Orthorhombic CaSbNO2 from first principles

CaSbNO2 was built from SrNbNO2 (Ima2) by replacing Nb by Sb, then replacing Sr by Ca.

How was it computed?
Structure relaxed by r2SCAN in our DFT code. Relaxed separately: the hybrid HSE06 (our DFT code) and PBEsol (our DFT code).

Computing times, on virtual CPUs of a shared Intel Xeon server
Method | k-points | One run
r2SCAN (our DFT code) | 6×6×6 | 2.9 min on 1 CPU
PBEsol (our DFT code) | 6×6×6 | 77 s on 1 CPU
mBEEF (VASP) | 6×6×6 | not given
mBJ (VASP) | 6×6×6 | not given
revPBE0 (VASP) | 3×3×3 | not given
HSE06 (our DFT code) | 3×3×3 | 75 s on 1 CPU
One run is the wall time to compute the 10-atom cell from scratch, at fixed geometry with those k-points, plus any analysis of its bands, orbitals and charges, which differs between methods. Semilocal runs correct the energies, forces and stresses of revPBE0 (VASP) and HSE06 (our DFT code) for a coarse k-mesh, and a single run's time leaves them out.

A machine-learned potential finds that this structure, once disturbed, distorts and gains at least 46 meV per atom. Spin-orbit coupling is left out of the properties listed below, though the crystal holds Sb. The HSE06 k-mesh is coarse, which can put its gap about 0.05 eV off.

Where are the atoms?
data_CaSbNO2
_symmetry_space_group_name_H-M 'Ima2'
_symmetry_Int_Tables_number 46
_cell_length_a 8.088
_cell_length_b 5.539
_cell_length_c 5.542
_cell_angle_alpha 90
_cell_angle_beta 90
_cell_angle_gamma 90
loop_
_atom_site_label
_atom_site_fract_x
_atom_site_fract_y
_atom_site_fract_z
N1 0.25 0.3272 0.2956
O1 0 0 0.4496
O2 0.75 0.1967 0.1645
Ca1 0 0 0.9885
Sb1 0.25 0.0166 0.4746

What is known of its stability?
At 0 K, r2SCAN finds it unstable, with imaginary vibration at the zone centre (down to 164i cm⁻¹).

What does the calculation predict?
Property | r2SCAN | HSE06 | PBEsol
Band gap (eV) | 1.02 | 1.63 | 0.73
Formation energy (eV/atom) | −1.495 | −1.308 | −1.391
Volume per atom (Å³) | 12.42 | 12.32 | 12.47
Harmonic-mean electron mass (m_e) | 0.427 | 0.395 | 0.385
Harmonic-mean hole mass (m_e) | 1.56 | 1.46 | n/a
Highest TO phonon at Γ (cm⁻¹) | 883 | n/a | 838

In r2SCAN the gap is indirect; the valence edge is mainly N p; the conduction edge is mainly N p and Sb s. revPBE0 typically makes a semiconductor's gap 0.6 eV too wide. The hybrid revPBE0 in the program VASP disagrees on the band gap, giving 2.18 eV.